Relaxed structures: VO2

Films of VO2 with (001) faces were cut to different thicknesses. Each has the bulk's composition, and bare surfaces. The in-plane lattice was held at the bulk's, and all atoms relaxed.

The (001) surface of VO2 (C2/m), 6.2 Å film, spin-polarized, relaxed in PBE:
12
Lattice="3.7137 0 0 -1.8569 5.9992 0 0 0 17.5254" pbc="T T F"
O 1.857 1.877 6.639
O 0 4.076 6.666
O 1.857 5.678 6.666
V 1.857 0.112 7.012
V 1.857 3.643 7.012
O 1.857 0.174 8.763
O 1.857 3.581 8.762
V 1.857 0.111 10.513
V 1.857 3.643 10.513
O 1.857 1.877 10.886
O 0 4.075 10.859
O 1.857 5.677 10.859

The (001) surface of VO2 (C2/m), 12.3 Å film, spin-polarized, relaxed in PBE:
24
Lattice="3.7137 0 0 -1.8569 5.9992 0 0 0 23.6801" pbc="T T F"
O 1.857 1.882 6.569
O 0 4.077 6.687
O 1.857 5.666 6.675
V 1.857 0.118 7.042
V 1.857 3.625 7.042
O 1.857 3.536 8.717
O 1.857 0.202 8.756
V 1.857 0.021 10.561
V 1.857 3.621 10.596
O 0 4.037 10.595
O 1.857 5.701 10.928
O 1.857 1.864 10.993
O 1.857 3.767 12.687
O 0 5.929 12.752
O 0 1.594 13.086
V 1.857 2.01 13.084
V 1.857 5.61 13.119
O 1.857 5.429 14.924
O 1.857 2.096 14.963
V 1.857 2.006 16.638
V 1.857 5.514 16.638
O 0 1.554 16.993
O 0 5.965 17.005
O 1.857 3.749 17.111

The (001) surface of VO2 (C2/m), 18.5 Å film, spin-polarized, relaxed in PBE:
36
Lattice="3.7137 0 0 -1.8569 5.9992 0 0 0 29.8348" pbc="T T F"
O 1.857 1.876 6.569
O 0 4.083 6.678
O 1.857 5.67 6.703
V 1.857 3.626 7.044
V 1.857 0.121 7.052
O 1.857 3.529 8.712
O 1.857 0.211 8.758
V 1.857 0.035 10.575
V 1.857 3.638 10.605
O 0 4.041 10.592
O 1.857 5.706 10.871
O 1.857 1.867 10.993
O 1.857 3.77 12.657
O 0 5.91 12.769
O 0 1.582 13.094
V 1.857 2.007 13.095
V 1.857 5.597 13.196
O 1.857 5.398 14.878
O 1.857 2.11 14.957
V 1.857 1.911 16.638
V 1.857 5.501 16.739
O 0 5.926 16.741
O 0 1.598 17.066
O 1.857 3.738 17.178
O 1.857 5.641 18.841
O 1.857 1.802 18.964
O 0 3.467 19.242
V 1.857 3.871 19.229
V 0 1.474 19.26
O 0 1.298 21.077
O 1.857 3.979 21.123
V 0 1.388 22.783
V 1.857 3.883 22.791
O 1.857 1.838 23.132
O 0 3.425 23.156
O 1.857 5.632 23.266
